NaAcPb2Se2S2 (Imm2)

NaAcPb2Se2S2 was built from NaAcPb2S4 (I4/mmm) by rearranging the Na and Pb atoms into a pattern of space group I-4m2, then replacing 50% of the S by Se in an ordered pattern.

HSE06: hybrid DFT (VASP), gave the structure
r2SCAN: meta-GGA DFT (VASP), relaxed for itself
SevenNet-l3i5: machine-learned potential, relaxed for itself

Computing times, on virtual CPUs of a shared AMD EPYC server
Method | k-points | One run
HSE06 (VASP) | 3×3×3 | 6.7 min on 16 CPUs
r2SCAN (VASP) | 6×6×6 | 4.2 min on 4 CPUs
TASK (VASP) | 6×6×6 | 6 min on 2 CPUs
r2SCANh (VASP) | 4×4×4 | 20 min on 16 CPUs
SevenNet-l3i5 | n/a | under 1 s on 1 CPU
One run is the wall time to compute the 8-atom cell from scratch, at fixed geometry with those k-points, plus any analysis of its bands, orbitals and charges, which differs between methods. Semilocal runs correct the energies, forces and stresses of HSE06 (VASP) for a coarse k-mesh, and a single run's time leaves them out.

Spin-orbit coupling is left out of the properties listed below, though the crystal holds Ac and Pb. The formation energy's elemental references include the S8 molecule. The HSE06 k-mesh is coarse, which can put its gap about 0.05 eV off.

The crystal is orthorhombic (Imm2). Its primitive cell in fractional coordinates:
a, b, c = 7.435, 7.435, 7.435 Å; α, β, γ = 131.15°, 131.94°, 70.96°
Pb 0.0078 0.0078 0
Pb 0.7538 0.2538 0.5
S 0.9996 0.4996 0.5
S 0.2528 0.2528 0
Se 0.4985 0.9985 0.5
Se 0.7493 0.7493 0
Na 0.244 0.744 0.5
Ac 0.4943 0.4943 0

At 0 K, SevenNet-l3i5 finds it unstable, with imaginary vibration at the zone centre (down to 43i cm⁻¹). Its HSE06 energy of mixing from NaAcPb2S4 and NaAcPb2Se4 in the I-4m2 structure is +7 meV/atom.

Property | HSE06 | r2SCAN | SevenNet-l3i5
Band gap (eV) | 1.57 | 1.41 | n/a
Formation energy (eV/atom) | −1.261 | −1.359 | −1.154
Volume per atom (Å³) | 28.19 | 28.31 | 28.58
Harmonic-mean electron mass (m_e) | n/a | 0.302 | n/a
Harmonic-mean hole mass (m_e) | n/a | 0.32 | n/a

In HSE06 the gap is nearly direct. TASK in the program VASP disagrees on the band gap, giving 2.02 eV.